Relaxed structures from a DFT study of Y on Si's site in ZrSiO4 (I41/amd)

They can include metastable forms and reference structures, such as a clean host or a free molecule. Learned potentials proposed many of the starting structures, and made any amorphous part.

A periodic cell (O168Si41YZr42, atomic moments summing to 0.9 μB), relaxed in r2SCAN:
252
Lattice="-13.2452 0 5.988 -6.6226 -13.2452 0 3.3113 3.3113 14.9701" pbc="T T T"
O -4.567 -8.222 0.308
Si -3.328 -4.965 0.753
O -6.62 -12.766 0.975
O -9.926 -12.803 1.829
O -3.348 -6.192 1.823
O -3.317 -3.745 1.822
Y -6.359 -11.067 2.215
Zr -3.298 -1.636 2.249
Si -6.627 -4.84 2.274
O -5.458 -8.433 2.626
O -7.839 -8.302 2.65
O -5.395 -1.625 2.68
O -1.218 -1.623 2.668
O -12.023 -11.56 3.327
O -7.846 -4.908 3.332
O -5.405 -4.904 3.328
O -7.881 -11.581 3.52
Zr -3.312 -4.957 3.744
Zr -9.87 -11.596 3.792
Si -6.641 -8.278 3.757
Zr -9.943 -4.96 3.751
Si -6.614 -1.631 3.754
O -3.361 -7.071 4.148
O -9.946 -9.485 4.162
O -9.923 -7.054 4.167
O -9.936 -2.87 4.167
O -3.303 -2.877 4.171
O -3.316 -0.444 4.185
O -13.255 -9.486 4.823
O -6.596 -9.524 4.787
O -13.259 -7.06 4.824
O -6.607 -7.047 4.789
O -6.616 -2.857 4.821
O -6.626 -0.417 4.829
O -0.062 -0.498 4.894
Zr -13.24 -11.577 5.247
Si -9.934 -8.274 5.24
Zr -6.627 -4.946 5.249
Si -9.933 -1.652 5.242
Zr -6.626 -11.662 5.308
Zr -13.252 -4.964 5.266
Si -3.315 -1.663 5.251
O -17.794 -11.602 5.645
O -11.17 -11.578 5.691
O -15.346 -11.544 5.693
O -11.156 -4.972 5.667
O -8.717 -4.963 5.668
O -4.536 -4.966 5.66
O -2.097 -4.976 5.656
O -8.729 -11.603 5.763
O -15.37 -8.318 6.329
O -11.153 -8.271 6.315
O -8.709 -8.287 6.306
O -4.534 -8.292 6.317
O -11.152 -1.654 6.311
O -8.712 -1.66 6.311
O -4.539 -1.658 6.318
O -2.107 -1.676 6.337
Si -16.584 -11.612 6.739
Zr -13.244 -8.275 6.734
Zr -6.622 -8.29 6.746
Si -9.938 -4.964 6.74
Si -3.315 -4.968 6.727
Zr -13.243 -1.562 6.727
Zr -6.628 -1.643 6.746
Si -9.969 -11.587 6.779
O -6.633 -6.191 7.149
O -13.239 -10.358 7.169
O -6.638 -10.364 7.185
O -13.261 -6.189 7.169
O -13.248 -3.736 7.168
O -6.63 -3.749 7.155
O -6.62 0.444 7.17
O -0.002 0.414 7.209
O -16.789 -10.401 7.826
O -9.966 -10.361 7.844
O -9.937 -6.187 7.808
O -3.314 -6.186 7.798
O -9.941 -3.746 7.812
O -3.318 -3.75 7.802
O -9.912 0.42 7.811
O -3.353 0.438 7.847
Si -13.236 -11.581 8.238
Zr -16.552 -8.285 8.232
Zr -9.939 -8.273 8.242
Zr -3.308 -8.279 8.228
Si -13.252 -4.954 8.231
Si -6.635 -4.973 8.224
Zr -9.938 -1.651 8.243
Zr -3.318 -1.648 8.237
Si 0.003 1.657 8.25
O -14.48 -8.293 8.658
O -12.037 -8.272 8.655
O -7.846 -8.268 8.655
O -5.407 -8.275 8.659
O -7.841 -1.663 8.654
O -1.224 -1.666 8.669
O -12.02 -1.605 8.68
O -5.407 -1.649 8.662
O -14.452 -11.568 9.306
O -12.021 -11.585 9.318
O -14.476 -4.977 9.301
O -12.033 -4.978 9.306
O -7.85 -4.968 9.301
O -5.413 -4.972 9.29
O -1.218 1.654 9.319
O 1.232 1.663 9.306
O -18.49 -11.904 9.654
Zr -9.931 -11.58 9.743
Si -13.253 -8.281 9.729
Si -6.628 -8.273 9.731
Zr -9.945 -4.969 9.726
Zr -3.319 -4.951 9.69
Si 0 -1.657 9.733
Si -13.252 -1.65 9.737
Si -6.628 -1.65 9.731
Zr -16.523 -11.632 9.847
O -3.307 -7.045 10.147
O -3.322 -2.857 10.14
O -16.553 -9.502 10.155
O -9.934 -9.488 10.167
O -9.941 -7.054 10.155
O -9.945 -2.897 10.168
O -9.842 -0.471 10.188
O -3.308 -0.422 10.169
O -13.246 -9.496 10.805
O -6.644 -9.499 10.793
O -13.261 -7.061 10.796
O -6.628 -7.052 10.802
O -13.244 -2.9 10.781
O -6.628 -2.87 10.8
O -6.626 -0.432 10.808
O -0.004 -0.437 10.806
Zr -13.224 -11.584 11.229
Si -16.567 -8.282 11.225
Si -9.94 -8.267 11.233
Si -3.314 -8.29 11.184
Zr -13.247 -4.972 11.22
Zr -6.636 -4.961 11.214
Si -9.92 -1.687 11.249
Si -3.313 -1.648 11.223
Zr 0.003 1.657 11.224
O -4.544 -4.892 11.607
O -2.087 -4.859 11.589
O -15.296 -11.603 11.696
O -11.159 -4.973 11.652
O -8.719 -4.974 11.652
O -4.523 1.677 11.659
O -2.086 1.67 11.655
O -17.749 -11.555 11.809
O -4.552 -8.333 12.23
O -15.342 -8.268 12.29
O -11.161 -8.266 12.301
O -8.722 -8.259 12.307
O -11.147 -1.655 12.312
O -8.708 -1.688 12.329
O -2.098 -1.653 12.304
O -4.527 -1.644 12.304
Si -3.308 -4.898 12.642
Zr -13.248 -8.277 12.725
Zr -6.64 -8.28 12.717
Si -9.94 -4.966 12.722
Zr -13.252 -1.677 12.737
Zr -6.627 -1.651 12.725
Zr 0.004 -1.656 12.724
Si -3.301 1.693 12.724
Si -9.875 1.656 12.791
O -6.636 -10.382 13.128
O -13.241 -6.193 13.143
O -13.243 -3.758 13.141
O -6.657 -3.736 13.126
O -13.227 -10.365 13.154
O -6.593 -6.174 13.155
O -6.595 0.437 13.159
O -0.004 0.429 13.154
O -3.184 -6.294 13.46
O -16.466 -10.365 13.842
O -9.925 -10.34 13.8
O -9.94 -6.182 13.799
O -9.938 -3.751 13.8
O -3.329 -3.742 13.782
O -9.867 0.426 13.847
O -3.303 0.469 13.79
Zr -3.341 -8.398 14.085
Zr -9.937 -8.256 14.23
Si -13.244 -4.976 14.214
Si -6.637 -4.94 14.211
Zr -9.931 -1.665 14.239
Zr -3.313 -1.57 14.203
Si -6.599 1.661 14.226
Si 0 1.658 14.217
O -5.446 -8.355 14.57
O -14.463 -8.271 14.645
O -12.025 -8.267 14.648
O -1.239 -1.645 14.649
O -7.858 -8.261 14.665
O -12.021 -1.667 14.656
O -7.83 -1.663 14.657
O -5.388 -1.652 14.653
O -14.466 -4.971 15.276
O -12.028 -4.968 15.291
O -7.85 -4.977 15.293
O -5.418 -4.826 15.272
O -7.811 1.656 15.304
O -5.378 1.669 15.296
O -1.218 1.673 15.292
O 1.219 1.66 15.285
O -3.539 -6.731 15.437
Si -13.245 -8.274 15.719
Si -6.607 -8.287 15.71
Zr -9.941 -4.967 15.715
Zr -3.343 -4.724 15.7
Si -6.611 -1.653 15.727
Zr -9.912 1.642 15.725
Zr -3.299 1.719 15.729
O -16.564 -9.505 16.111
O -3.313 -0.349 16.143
O -9.939 -9.466 16.156
O -9.946 -7.04 16.153
O -9.931 -2.889 16.152
O -3.308 -2.749 16.174
O -9.932 -0.459 16.154
O -13.225 -9.494 16.789
O -13.253 -7.054 16.792
O -6.528 -7.04 16.752
O -13.24 -2.874 16.795
O -6.616 -2.867 16.807
O -6.607 -0.431 16.793
Si -9.93 -8.251 17.236
Zr -13.24 -4.961 17.204
Zr -6.647 -4.967 17.212
Si -9.935 -1.672 17.228
Zr -6.606 1.661 17.215
O -11.158 -4.964 17.642
O -8.72 -4.962 17.644
O -11.153 1.596 17.614
O -8.704 1.603 17.615
O -4.521 1.682 17.651
O -15.325 -8.359 18.222
O -11.16 -8.261 18.301
O -11.158 -1.669 18.295
O -8.714 -1.671 18.295
Zr -13.248 -8.272 18.716
Si -9.942 -4.961 18.716
Si -9.93 1.569 18.674
O -13.28 -6.175 19.128
O -13.24 -3.742 19.139
O -6.619 2.881 19.139
O -9.939 2.806 19.698
O -9.931 0.392 19.777
Si -13.269 -4.963 20.207
O -12.042 -1.667 20.641

A periodic cell (O168Si41YZr42, charge +2, atomic moments summing to 0.8 μB), relaxed in r2SCAN:
252
Lattice="-13.2452 0 5.988 -6.6226 -13.2452 0 3.3113 3.3113 14.9701" pbc="T T T"
O -4.559 -8.335 0.325
Si -3.312 -4.965 0.74
O -10.009 -12.81 1.823
O -3.326 -6.196 1.808
O -3.308 -3.756 1.823
O -7.301 -12.393 2.032
Si -6.62 -4.93 2.239
Zr -3.329 -1.665 2.246
Y -5.671 -10.642 2.252
O -5.443 -8.376 2.604
O -7.87 -8.2 2.623
O -1.208 -1.701 2.663
O -5.407 -1.639 2.677
O -7.773 -11.826 3.149
O -12.049 -11.581 3.332
O -7.834 -4.964 3.317
O -5.401 -4.97 3.311
Zr -10.002 -11.602 3.709
Si -6.674 -8.261 3.705
Zr -9.931 -4.965 3.749
Zr -3.313 -4.964 3.743
Si -6.626 -1.645 3.749
O -9.911 -9.51 4.127
O -3.333 -7.086 4.148
O -9.941 -7.065 4.158
O -9.942 -2.855 4.181
O -3.314 -2.88 4.16
O -3.296 -0.444 4.152
O -6.593 -9.651 4.558
O -13.259 -9.516 4.813
O -13.245 -7.083 4.817
O -6.599 -7.108 4.817
O -6.615 -2.872 4.811
O -6.632 -0.424 4.823
O -0.085 -0.495 4.875
Si -9.915 -8.298 5.213
Zr -13.241 -4.997 5.222
Zr -6.622 -4.962 5.226
Si -3.303 -1.66 5.235
Zr -6.46 -11.692 5.307
Zr -13.255 -11.598 5.263
Si -9.945 -1.642 5.262
O -8.664 -11.593 5.54
O -15.47 -11.571 5.643
O -11.132 -11.59 5.647
O -4.532 -4.976 5.646
O -2.093 -4.973 5.643
O -11.156 -4.971 5.667
O -8.712 -4.974 5.653
O -18.075 -11.639 6.134
O -15.356 -8.321 6.319
O -11.133 -8.312 6.291
O -8.676 -8.309 6.266
O -4.541 -8.314 6.312
O -8.714 -1.666 6.32
O -2.087 -1.69 6.311
O -4.529 -1.64 6.297
O -11.158 -1.647 6.35
Si -9.854 -11.59 6.668
Zr -13.225 -8.301 6.717
Si -9.929 -4.981 6.731
Si -3.31 -4.967 6.717
Zr -6.617 -1.664 6.736
Si -16.578 -11.67 6.803
Zr -6.608 -8.278 6.757
Zr -13.246 -1.794 6.777
O -6.577 -10.37 7.146
O -13.248 -6.223 7.148
O -6.63 -6.196 7.143
O -6.625 -3.757 7.135
O -13.259 -10.388 7.151
O -13.236 -3.795 7.161
O -6.637 0.441 7.153
O 0.063 0.429 7.196
O -9.854 -10.376 7.754
O -9.921 -6.213 7.786
O -3.311 -6.185 7.786
O -9.938 -3.765 7.807
O -3.315 -3.74 7.783
O -3.226 0.442 7.752
O -16.651 -10.421 7.888
O -9.805 0.386 7.878
Si -13.203 -11.597 8.24
Si -6.557 -11.574 8.249
Zr -9.917 -8.297 8.209
Zr -3.29 -8.264 8.247
Zr -16.496 -8.237 8.233
Si -13.246 -5.024 8.237
Si -6.631 -4.972 8.213
Zr -3.298 -1.637 8.213
Zr -9.901 -1.688 8.262
O -12.016 -8.308 8.635
O -7.822 -8.283 8.639
O -7.817 -1.683 8.649
O -5.39 -1.628 8.642
O -14.452 -8.305 8.653
O -5.387 -8.27 8.664
O -1.2 -1.657 8.657
O -12.039 -1.593 8.653
O -14.392 -11.581 9.341
O -11.958 -11.593 9.273
O -14.473 -5.002 9.289
O -12.023 -5.006 9.292
O -7.848 -4.968 9.288
O -5.408 -4.97 9.271
O -1.163 1.67 9.304
O 1.278 1.685 9.331
O -18.423 -11.997 9.678
Zr -9.872 -11.583 9.69
Si -13.221 -8.302 9.723
Si -6.613 -8.273 9.73
Zr -9.934 -4.999 9.723
Zr -3.315 -4.925 9.675
Si -13.246 -1.67 9.747
Si -6.601 -1.646 9.726
Si 0.018 -1.647 9.735
Zr -16.412 -11.701 9.936
O -9.918 -9.504 10.127
O -9.935 -7.076 10.132
O -3.31 -2.833 10.122
O -3.29 -0.404 10.124
O -16.586 -9.529 10.156
O -3.267 -7.013 10.156
O -9.953 -2.92 10.166
O -9.798 -0.514 10.212
O -13.223 -9.514 10.801
O -6.614 -9.488 10.807
O -13.242 -7.076 10.783
O -6.633 -7.049 10.792
O -13.211 -2.913 10.783
O -6.608 -2.866 10.789
O -6.611 -0.428 10.803
O 0.032 -0.427 10.808
Si -16.569 -8.305 11.225
Si -9.939 -8.29 11.208
Si -3.28 -8.225 11.23
Zr -13.238 -4.99 11.219
Zr -6.634 -4.955 11.197
Si -3.301 -1.618 11.204
Zr -6.532 1.652 11.247
Zr 0.033 1.66 11.244
Si -9.906 -1.729 11.268
O -11.156 -4.987 11.643
O -8.721 -4.98 11.642
O -4.542 -4.867 11.572
O -2.08 -4.839 11.565
O -4.482 1.675 11.641
O -2.053 1.669 11.64
O -15.239 -11.606 11.748
O 2.115 1.744 11.733
O -17.671 -11.562 11.851
O -15.342 -8.29 12.287
O -11.156 -8.289 12.28
O -8.723 -8.277 12.283
O -4.533 -8.216 12.27
O -11.142 -1.656 12.314
O -8.697 -1.715 12.344
O -4.519 -1.605 12.28
O -2.08 -1.614 12.278
Si -3.308 -4.833 12.603
Zr -13.243 -8.289 12.712
Zr -6.657 -8.283 12.705
Si -9.94 -4.971 12.718
Zr -13.239 -1.69 12.744
Zr 0.003 -1.66 12.727
Zr -6.61 -1.649 12.727
Si -3.266 1.69 12.713
Si -9.809 1.661 12.859
O -6.644 -10.375 13.149
O -13.238 -6.201 13.131
O -6.61 -6.184 13.139
O -13.234 -3.765 13.132
O -6.675 -3.737 13.107
O -13.213 -10.37 13.172
O -6.581 0.438 13.174
O 0.033 0.43 13.162
O -3.278 -6.074 13.611
O -3.325 -3.65 13.718
O -9.905 -10.345 13.793
O -9.944 -6.189 13.791
O -9.944 -3.754 13.797
O -3.285 0.476 13.792
O -16.433 -10.353 13.899
O -9.83 0.429 13.895
Zr -3.43 -8.087 14.138
Zr -9.938 -8.264 14.209
Si -13.24 -4.983 14.204
Si -6.684 -4.945 14.182
Zr -3.305 -1.571 14.203
Si -6.595 1.657 14.248
Si 0.012 1.656 14.227
Zr -9.915 -1.659 14.252
O -5.45 -8.399 14.592
O -14.452 -8.267 14.636
O -12.016 -8.276 14.634
O -7.862 -8.247 14.64
O -1.216 -1.644 14.637
O -12.007 -1.663 14.656
O -7.827 -1.648 14.664
O -5.388 -1.649 14.65
O -5.467 -4.835 15.24
O -14.461 -4.969 15.264
O -12.03 -4.97 15.288
O -7.877 -4.981 15.281
O -1.208 1.646 15.3
O -7.802 1.656 15.348
O -5.375 1.665 15.315
O 1.228 1.665 15.316
Zr -3.416 -4.829 15.535
Si -13.233 -8.274 15.7
Si -6.636 -8.294 15.701
Zr -9.952 -4.964 15.713
Si -6.607 -1.642 15.728
Zr -3.302 1.688 15.722
O -3.738 -6.863 15.776
Zr -9.891 1.679 15.807
O -9.935 -9.484 16.148
O -9.946 -7.047 16.149
O -3.296 -2.821 16.12
O -16.52 -9.457 16.177
O -9.927 -2.871 16.154
O -9.928 -0.416 16.203
O -3.308 -0.391 16.15
O -13.228 -9.483 16.793
O -13.234 -7.056 16.777
O -6.579 -7.069 16.77
O -13.228 -2.866 16.798
O -6.631 -2.858 16.805
O -6.606 -0.426 16.809
Si -9.944 -8.266 17.211
Zr -6.644 -4.95 17.19
Zr -13.248 -4.95 17.193
Si -9.929 -1.657 17.234
Zr -6.614 1.656 17.242
O -11.168 -4.974 17.646
O -8.721 -4.981 17.64
O -8.704 1.743 17.729
O -4.539 1.685 17.66
O -11.155 -8.273 18.296
O -15.325 -8.241 18.337
O -11.146 -1.675 18.311
O -8.713 -1.665 18.31
Zr -13.215 -8.275 18.644
Si -9.943 -4.984 18.706
Si -9.924 1.749 18.815
O -13.304 -6.218 19.134
O -13.256 -3.766 19.149
O -6.655 2.918 19.185
O -9.924 0.461 19.822
O -9.944 2.927 19.974
Si -13.271 -4.998 20.208
O -12.015 -1.666 20.644

A periodic cell (O64Si15YZr16, charge -1), relaxed in r2SCAN:
96
Lattice="6.6226 -6.6226 5.988 6.6226 6.6226 5.988 -6.6226 -6.6226 5.988" pbc="T T T"
O -1.209 -1.604 2.68
O 1.232 -1.604 2.679
Si 0.012 -1.649 3.742
Zr 3.351 1.637 3.855
O 3.333 -2.885 4.18
O 3.357 -0.454 4.173
O 0.009 -2.894 4.791
O 0.017 -0.483 4.875
Zr 0.008 -4.974 5.239
Si 3.324 -1.663 5.241
O 4.515 -5.008 5.621
O -4.524 -4.966 5.654
O -2.086 -4.967 5.691
O 2.092 -4.966 5.693
O 4.579 1.65 5.711
O 2.124 1.647 5.881
O 2.11 -1.678 6.313
O 4.536 -1.599 6.301
Zr 6.632 -1.598 6.605
Si -3.322 -4.98 6.748
Si 3.337 -4.983 6.742
O 6.521 -3.542 6.701
Zr 0.011 -1.688 6.718
Zr 6.633 5.001 6.664
Si 3.393 1.649 6.828
O 6.63 -6.275 6.864
O 0.006 -6.181 7.124
O 0.009 -3.763 7.138
O 6.636 0.458 7.183
O 6.635 2.893 7.185
O -3.339 -6.201 7.807
O 3.356 -6.199 7.807
O -3.395 -3.765 7.819
O 3.42 -3.761 7.804
O 3.421 0.419 7.878
O 3.418 2.88 7.875
Zr -3.312 -8.272 8.236
Zr 3.339 -8.269 8.232
Si 0.017 -4.977 8.218
Y 6.674 -4.792 8.248
Zr 3.336 -1.675 8.233
Si 6.63 1.676 8.248
O -1.217 -8.179 8.583
O 1.245 -8.155 8.569
O 7.842 -1.767 8.641
O -1.218 -1.736 8.613
O 1.24 -1.734 8.614
O 5.412 -1.726 8.65
O -1.196 -4.968 9.287
O 1.235 -4.966 9.281
O 5.422 1.655 9.336
O 7.84 1.653 9.334
Si 0.021 -8.201 9.623
O 5.278 -5.096 9.662
O 8.026 -5.069 9.699
Si 0.01 -1.708 9.667
Si 6.63 -1.686 9.715
Zr 3.322 -4.983 9.826
Zr 3.334 1.649 9.763
Zr 9.923 1.645 9.758
O 3.314 -9.503 10.163
O 3.283 -7.073 10.17
O 3.299 -2.884 10.157
O 9.984 -2.887 10.163
O 9.927 -0.458 10.152
O 3.322 -0.449 10.168
O 0.055 -9.487 10.535
O 0.013 -7.019 10.748
O 0.007 -0.456 10.651
O 0.011 -2.896 10.775
O 6.626 -2.906 10.79
O 6.64 -0.454 10.771
Zr -0.005 -11.58 11.11
Si 3.317 -8.288 11.23
Zr 0.018 -4.945 11.228
Si 3.318 -1.672 11.227
Si 9.95 -1.671 11.225
Zr 6.64 -5.013 11.346
O 2.075 -4.971 11.689
O 4.525 -4.956 11.843
O 2.104 -8.259 12.294
O 4.533 -8.299 12.3
O 2.105 -1.685 12.295
O 4.54 -1.68 12.286
O 8.727 -1.685 12.28
O 11.162 -1.674 12.294
Zr 6.635 -1.653 12.686
Si 3.262 -4.971 12.803
O 6.626 -6.222 13.194
O 6.64 -3.729 13.187
O 3.232 -6.207 13.849
O 3.23 -3.746 13.86
Zr 3.311 -8.302 14.223
Si 6.635 -4.971 14.223
O 5.385 -4.979 15.249
O 7.881 -4.994 15.253

A periodic cell (O64Si15YZr16, charge -1), relaxed in r2SCAN:
96
Lattice="6.6226 -6.6226 5.988 6.6226 6.6226 5.988 -6.6226 -6.6226 5.988" pbc="T T T"
O 1.21 -1.665 2.687
O -1.227 -1.549 2.675
Si -0.009 -1.651 3.745
Zr 3.161 1.644 3.78
O 3.328 -2.891 4.205
O 3.285 -0.449 4.181
O -0.034 -2.895 4.796
O 0 -0.47 4.86
Zr -0.019 -4.981 5.252
Si 3.302 -1.662 5.253
O -4.477 -4.992 5.573
O -2.087 -4.98 5.7
O 2.103 -4.983 5.7
O 4.495 1.646 5.68
O 4.592 -4.968 5.765
O 2.062 1.643 5.775
O 2.086 -1.687 6.323
O 4.518 -1.645 6.321
Zr 6.624 -1.66 6.646
Si -3.344 -4.981 6.737
Zr -0.019 -1.684 6.719
Zr 6.621 4.952 6.651
O 6.83 -6.345 6.829
Si 3.314 -4.981 6.772
O 6.87 -3.602 6.815
Si 3.307 1.643 6.781
O -0.023 -6.19 7.144
O -0.021 -3.771 7.146
O 6.58 0.426 7.192
O 6.583 2.861 7.192
O -3.396 -6.201 7.8
O 3.387 -6.195 7.842
O -3.398 -3.756 7.794
O 3.381 -3.772 7.849
O 3.341 0.415 7.84
O 3.338 2.869 7.843
Zr -3.351 -8.276 8.244
Zr 3.302 -8.282 8.244
Si -0.076 -4.981 8.233
Y 6.195 -4.956 8.151
Zr 3.303 -1.679 8.244
Si 6.608 1.644 8.255
O -1.254 -8.198 8.605
O 1.208 -8.212 8.617
O -1.251 -1.759 8.608
O 1.21 -1.747 8.619
O 5.401 -1.809 8.658
O 7.836 -1.666 8.677
O -1.301 -4.979 9.285
O 1.142 -4.983 9.303
O 5.393 1.644 9.335
O 7.811 1.642 9.354
O 7.796 -4.981 9.513
Si -0.03 -8.23 9.661
Si -0.027 -1.728 9.664
Si 6.615 -1.689 9.732
Zr 3.327 1.642 9.739
O 5.124 -4.996 9.829
Zr 9.912 1.644 9.785
Zr 3.181 -4.981 9.908
O 3.313 -9.503 10.159
O 3.242 -7.078 10.172
O 3.243 -2.885 10.175
O 9.905 -2.885 10.165
O 3.323 -0.461 10.153
O 9.958 -0.443 10.197
O -0.053 -9.493 10.626
O -0.045 -0.466 10.631
O -0.028 -7.042 10.773
O -0.025 -2.917 10.775
O 6.62 -2.872 10.845
O 6.582 -0.446 10.782
Zr 0.07 -11.602 11.12
Si 3.298 -8.288 11.235
Zr -0.092 -4.979 11.236
Si 3.297 -1.671 11.235
Si 9.925 -1.675 11.24
Zr 6.563 -4.983 11.326
O 2 -4.981 11.735
O 4.477 -4.977 11.967
O 4.514 -8.285 12.3
O 2.09 -8.227 12.299
O 2.087 -1.717 12.297
O 4.512 -1.676 12.301
O 11.14 -1.701 12.309
O 8.706 -1.649 12.308
Zr 6.602 -1.655 12.706
Si 3.184 -4.979 12.859
O 6.611 -6.228 13.198
O 6.611 -3.733 13.197
O 3.161 -6.207 13.909
O 3.158 -3.749 13.907
Zr 3.274 -8.303 14.232
Si 6.59 -4.98 14.225
O 7.849 -4.981 15.249
O 5.36 -4.98 15.278

A periodic cell (O64Si15YZr16, charge +3), relaxed in HSE06:
96
Lattice="6.6226 -6.6226 5.988 6.6226 6.6226 5.988 -6.6226 -6.6226 5.988" pbc="T T T"
O -1.2 -1.585 2.611
O 1.196 -1.602 2.632
O 1.422 1.342 3.598
Si -0.011 -1.632 3.73
Zr 3.455 1.508 3.914
O 3.285 -2.95 4.155
O 3.37 -0.537 4.18
O -0.019 -2.88 4.772
O -0.067 -0.463 4.847
Zr 0.003 -4.954 5.244
Si 3.274 -1.745 5.238
O 4.449 -5.144 5.532
O -2.213 -4.995 5.601
O 2.049 -5 5.64
O 4.639 1.61 5.717
O 2.201 1.637 5.79
O -4.83 -4.993 6.136
O 2.065 -1.698 6.316
O 4.49 -1.675 6.31
Si 3.286 -5.02 6.689
Zr -0.01 -1.656 6.722
Zr 6.5 -1.434 6.658
Si -3.304 -5.077 6.77
Si 3.429 1.635 6.802
Zr 6.624 4.827 6.756
O 5.963 -3.942 6.991
O -0.025 -6.178 7.145
O -0.038 -3.744 7.134
O 6.684 0.488 7.126
O 6.658 2.868 7.148
O 3.291 -3.783 7.75
O -3.182 -6.262 7.845
O 3.3 -6.208 7.804
O -3.301 -3.817 7.847
O 5.837 -5.167 7.876
O 3.4 0.414 7.859
O 3.438 2.861 7.851
Zr -3.294 -8.333 8.22
Zr 3.298 -8.287 8.232
Si 0.008 -4.958 8.207
Y 7.759 -3.908 8.16
Zr 3.268 -1.695 8.241
Si 6.657 1.668 8.239
O -1.206 -8.319 8.631
O 7.781 -1.707 8.59
O 5.386 -1.578 8.618
O 1.216 -8.283 8.651
O -1.194 -1.595 8.697
O 1.21 -1.604 8.68
O 5.425 -4.845 9.121
O 1.236 -4.951 9.274
O -1.157 -4.941 9.331
O 5.443 1.64 9.3
O 7.86 1.637 9.294
Si -0.004 -8.273 9.708
Zr 3.281 -4.992 9.68
Si 6.569 -1.616 9.724
Zr 3.38 1.632 9.675
Zr 9.909 1.613 9.676
Si 0.023 -1.593 9.777
O 3.306 -2.876 10.108
O 9.889 -2.918 10.125
O 9.887 -0.492 10.101
O 3.274 -9.546 10.166
O 3.28 -7.103 10.162
O 3.253 -0.427 10.187
O 6.684 -2.942 10.642
O -0.033 -9.453 10.839
O -0.015 -7.029 10.768
O 0.025 -2.85 10.81
O 6.618 -0.445 10.815
O 0.005 -0.413 10.933
Zr -0.121 -11.543 11.048
Si 3.264 -8.329 11.238
Zr 6.777 -5.027 11.233
Zr 0.085 -4.924 11.17
Si 3.305 -1.679 11.218
Si 9.918 -1.701 11.209
O 4.594 -4.977 11.528
O 2.144 -4.968 11.608
O 2.036 -8.397 12.328
O 4.493 -8.313 12.321
O 2.096 -1.683 12.314
O 4.548 -1.713 12.263
O 8.717 -1.683 12.304
O 11.157 -1.679 12.269
Si 3.404 -4.972 12.645
Zr 6.626 -1.656 12.723
O 6.688 -6.188 13.137
O 6.699 -3.746 13.098
O 3.355 -6.196 13.731
O 3.361 -3.783 13.751
Zr 3.42 -8.214 14.222
Si 6.692 -4.95 14.173
O 5.436 -4.955 15.217
O 7.864 -4.941 15.323

A periodic cell (O64Si15YZr16, charge +2, net moment 1 μB), relaxed in HSE06:
96
Lattice="6.6226 -6.6226 5.988 6.6226 6.6226 5.988 -6.6226 -6.6226 5.988" pbc="T T T"
O -1.215 -1.685 2.649
O 1.188 -1.597 2.645
Si -0.014 -1.665 3.749
O 1.43 1.269 3.686
Zr 3.434 1.534 3.922
O 3.281 -2.933 4.149
O 3.361 -0.526 4.166
O 0.004 -2.909 4.79
O -0.088 -0.5 4.879
Zr 0.011 -4.959 5.236
Si 3.251 -1.724 5.232
O 4.478 -5.091 5.581
O -2.222 -4.959 5.628
O 2.068 -4.972 5.654
O 4.634 1.621 5.724
O 2.2 1.666 5.831
O -4.826 -5.022 6.107
O 2.045 -1.701 6.319
O 4.455 -1.609 6.294
Zr 6.508 -1.55 6.536
Si 3.305 -4.999 6.71
Si -3.337 -5.053 6.784
O 6.209 -3.565 6.759
Zr -0.019 -1.654 6.765
Si 3.439 1.646 6.822
Zr 6.613 4.853 6.764
O -0.03 -6.154 7.117
O -0.032 -3.733 7.142
O 6.677 0.459 7.125
O 6.662 2.863 7.162
O -3.196 -6.247 7.845
O 3.264 -6.2 7.805
O 3.354 -3.78 7.789
O -3.413 -3.813 7.878
O 3.396 0.427 7.877
O 3.456 2.871 7.866
O 5.929 -5.742 8.055
Zr -3.303 -8.317 8.216
Zr 3.306 -8.282 8.22
Si 0 -4.95 8.207
Y 7.579 -4.018 8.212
Zr 3.283 -1.675 8.235
Si 6.66 1.63 8.233
O -1.213 -8.222 8.552
O 1.226 -8.155 8.558
O 7.793 -1.769 8.581
O 5.363 -1.585 8.621
O -1.21 -1.586 8.709
O 1.202 -1.594 8.703
O 5.467 -5.2 9.145
O -1.17 -4.926 9.319
O 1.23 -4.945 9.273
O 5.45 1.623 9.316
O 7.867 1.621 9.299
Si 0.005 -8.161 9.601
Zr 3.264 -4.997 9.692
Si 6.567 -1.648 9.684
Zr 3.367 1.641 9.693
Zr 9.933 1.623 9.685
Si 0.005 -1.554 9.803
O 3.312 -7.095 10.149
O 3.297 -2.881 10.111
O 9.934 -2.912 10.141
O 9.885 -0.478 10.109
O 3.256 -9.532 10.161
O 3.253 -0.425 10.191
O 0.03 -9.395 10.604
O 6.643 -3.022 10.553
O -0.023 -6.978 10.713
O 0.013 -2.831 10.828
O 6.639 -0.489 10.798
O -0.012 -0.387 10.965
Zr -0.105 -11.402 11.117
Si 3.283 -8.315 11.232
Zr 0.072 -4.922 11.2
Si 3.294 -1.681 11.215
Si 9.93 -1.691 11.206
Zr 6.786 -5.057 11.281
O 4.587 -4.979 11.538
O 2.143 -4.97 11.613
O 4.545 -1.715 12.241
O 2.06 -8.324 12.298
O 4.5 -8.342 12.329
O 2.095 -1.683 12.323
O 8.714 -1.707 12.273
O 11.149 -1.655 12.293
Si 3.4 -4.974 12.657
Zr 6.625 -1.644 12.688
O 6.692 -3.725 13.114
O 6.684 -6.172 13.17
O 3.363 -6.195 13.743
O 3.355 -3.776 13.753
Zr 3.368 -8.24 14.217
Si 6.688 -4.925 14.208
O 5.429 -4.924 15.238
O 7.881 -4.924 15.324
